Relaxed structures: GaAl5N5P

In GaAl5N5P, one N atom in 15 (site 2 of 5) was replaced by C or O. All runs used one cell of 36 atoms, in which the atoms and the lattice relaxed.

GaAl5N5P (Cm), relaxed in mBEEF (VASP):
{"group": "Cm", "cell": {"a": 11.844, "b": 3.23, "c": 7.697, "beta": 105.69}, "sites": [["Al", "2a", 0.1163, 0, 0.223], ["Al", "2a", 0.2219, 0.5, 0.9504], ["Al", "2a", 0.2602, 0.5, 0.5754], ["Al", "2a", 0.3909, 0, 0.2293], ["Al", "2a", 0.4463, 0, 0.8846], ["Ga", "2a", 0.0653, 0, 0.6307], ["N", "2a", 0.0243, 0.5, 0.1393], ["N", "2a", 0.0759, 0.5, 0.7793], ["N", "2a", 0.1793, 0, 0.4911], ["N", "2a", 0.2346, 0, 0.0846], ["N", "2a", 0.3478, 0.5, 0.828], ["P", "2a", 0.3972, 0.5, 0.4244]]}

C substituting for N (site 2 of 5) in GaAl5N5P (Cm), 1 in 15, spin-polarized, relaxed in r2SCAN (VASP):
36
Lattice="5.9839 4.7755 -0.0538 -5.9839 4.7755 0.0538 -1.9977 0 7.5264" pbc="T T T"
Al 3.232 3.176 0.357
Al -2.773 4.776 0.401
Al 3.232 6.375 0.357
Al 0.4 1.591 0.877
Al 0.4 4.776 0.873
Al 0.4 7.96 0.877
N 1.508 3.171 1.286
N -4.535 4.776 1.327
N 1.508 6.38 1.286
N -1.355 1.569 1.659
C -1.381 4.776 1.686
N -1.355 7.983 1.659
Ga 4.462 4.776 2.733
Ga -1.536 3.192 2.761
Ga -1.536 6.359 2.761
Al 2.033 3.181 3.162
Al -3.862 4.776 3.168
Al 2.033 6.37 3.162
N 2.827 4.776 3.818
N -3.163 3.162 3.896
N -3.163 6.389 3.896
P 0.072 3.16 4.283
P -5.861 4.776 4.32
P 0.072 6.391 4.283
Al -0.246 1.585 5.839
Al -0.233 4.776 5.821
Al 3.029 4.776 5.814
Al -0.246 7.966 5.839
Al -2.954 3.187 5.861
Al -2.954 6.364 5.861
N -2.004 1.59 6.495
N -1.984 4.776 6.467
N -2.004 7.961 6.495
N 1.34 4.776 6.841
N -4.652 3.176 6.879
N -4.652 6.375 6.879

C substituting for N (site 2 of 5) in GaAl5N5P (Cm), 1 in 15, spin-polarized, relaxed in PBEsol (VASP):
36
Lattice="5.99 4.7792 -0.0526 -5.99 4.7792 0.0526 -1.9982 0 7.5284" pbc="T T T"
Al 3.235 3.178 0.355
Al -2.774 4.779 0.396
Al 3.235 6.38 0.355
Al 0.395 1.593 0.881
Al 0.391 4.779 0.878
Al 0.395 7.965 0.881
N 1.505 3.175 1.281
N -4.543 4.779 1.32
N 1.505 6.384 1.281
N -1.362 1.57 1.671
C -1.392 4.779 1.702
N -1.362 7.989 1.671
Ga 4.474 4.779 2.74
Ga -1.532 3.19 2.769
Ga -1.532 6.369 2.769
Al 2.045 3.185 3.154
Al -3.844 4.779 3.152
Al 2.045 6.374 3.154
N 2.84 4.779 3.817
N -3.158 3.163 3.894
N -3.158 6.395 3.894
P 0.083 3.161 4.285
P -5.848 4.779 4.316
P 0.083 6.397 4.285
Al -0.252 1.582 5.846
Al -0.239 4.779 5.829
Al 3.027 4.779 5.809
Al -0.252 7.977 5.846
Al -2.96 3.189 5.857
Al -2.96 6.369 5.857
N -2.017 1.591 6.499
N -1.997 4.779 6.472
N -2.017 7.968 6.499
N 1.345 4.779 6.843
N -4.653 3.179 6.879
N -4.653 6.38 6.879

O substituting for N (site 2 of 5) in GaAl5N5P (Cm), 1 in 15, relaxed in r2SCAN (VASP):
36
Lattice="5.9534 4.8687 -0.1021 -5.9534 4.8687 0.1021 -2.0486 0 7.4809" pbc="T T T"
Al 3.207 3.245 0.321
Al 3.207 6.493 0.321
Al -2.75 4.869 0.438
Al 0.487 4.869 0.798
Al 0.407 1.62 0.858
Al 0.407 8.117 0.858
N 1.472 3.249 1.258
N 1.472 6.489 1.258
N -4.487 4.869 1.367
O -1.221 4.869 1.5
N -1.345 1.612 1.661
N -1.345 8.126 1.661
Ga 4.434 4.869 2.681
Ga -1.594 3.195 2.787
Ga -1.594 6.542 2.787
Al 1.966 3.262 3.139
Al 1.966 6.475 3.139
Al -3.937 4.869 3.238
N 2.78 4.869 3.748
N -3.212 3.215 3.889
N -3.212 6.523 3.889
P 0.025 3.253 4.261
P 0.025 6.485 4.261
P -5.882 4.869 4.397
Al -0.288 1.627 5.739
Al -0.287 4.869 5.719
Al 2.971 4.869 5.743
Al -0.288 8.111 5.739
Al -2.994 3.238 5.858
Al -2.994 6.5 5.858
N -2.043 4.869 6.424
N -2.049 1.623 6.45
N -2.049 8.115 6.45
N 1.27 4.869 6.791
N -4.676 3.249 6.917
N -4.676 6.488 6.917

O substituting for N (site 2 of 5) in GaAl5N5P (Cm), 1 in 15, relaxed in PBEsol (VASP):
36
Lattice="5.9593 4.8792 -0.0999 -5.9593 4.8792 0.0999 -2.0479 0 7.4801" pbc="T T T"
Al 3.209 3.253 0.318
Al 3.209 6.506 0.318
Al -2.76 4.879 0.428
Al 0.47 4.879 0.816
Al 0.405 1.623 0.857
Al 0.405 8.136 0.857
N 1.467 3.255 1.253
N 1.467 6.504 1.253
N -4.492 4.879 1.358
O -1.257 4.879 1.549
N -1.347 1.608 1.666
N -1.347 8.151 1.666
Ga 4.445 4.879 2.682
Ga -1.572 3.182 2.788
Ga -1.572 6.576 2.788
Al 1.986 3.266 3.128
Al 1.986 6.492 3.128
Al -3.942 4.879 3.227
N 2.794 4.879 3.742
N -3.193 3.232 3.867
N -3.193 6.526 3.867
P 0.045 3.263 4.269
P 0.045 6.495 4.269
P -5.879 4.879 4.4
Al -0.294 1.633 5.749
Al -0.299 4.879 5.737
Al 2.967 4.879 5.736
Al -0.294 8.126 5.749
Al -3.001 3.246 5.849
Al -3.001 6.512 5.849
N -2.063 1.627 6.447
N -2.063 4.879 6.435
N -2.063 8.132 6.447
N 1.275 4.879 6.793
N -4.675 3.257 6.914
N -4.675 6.502 6.914

O substituting for N (site 2 of 5) in GaAl5N5P (Cm), 1 in 15, relaxed in mBEEF (VASP):
36
Lattice="5.9442 4.8567 -0.0978 -5.9442 4.8567 0.0978 -2.0403 0 7.4582" pbc="T T T"
Al 3.202 3.235 0.322
Al 3.202 6.478 0.322
Al -2.74 4.857 0.449
Al 0.501 4.857 0.791
Al 0.408 1.615 0.857
Al 0.408 8.098 0.857
N 1.473 3.239 1.258
N 1.473 6.474 1.258
N -4.487 4.857 1.359
O -1.196 4.857 1.486
N -1.345 1.605 1.655
N -1.345 8.108 1.655
Ga 4.414 4.857 2.672
Ga -1.609 3.179 2.773
Ga -1.609 6.534 2.773
Al 1.956 3.255 3.139
Al 1.956 6.458 3.139
Al -3.921 4.857 3.225
N 2.775 4.857 3.742
N -3.208 3.2 3.886
N -3.208 6.514 3.886
P 0.011 3.241 4.241
P 0.011 6.473 4.241
P -5.877 4.857 4.369
Al -0.276 1.618 5.721
Al -0.276 4.857 5.693
Al 2.979 4.857 5.732
Al -0.276 8.095 5.721
Al -2.976 3.23 5.845
Al -2.976 6.484 5.845
N -2.035 1.618 6.433
N -2.026 4.857 6.402
N -2.035 8.096 6.433
N 1.275 4.857 6.769
N -4.66 3.244 6.894
N -4.66 6.469 6.894
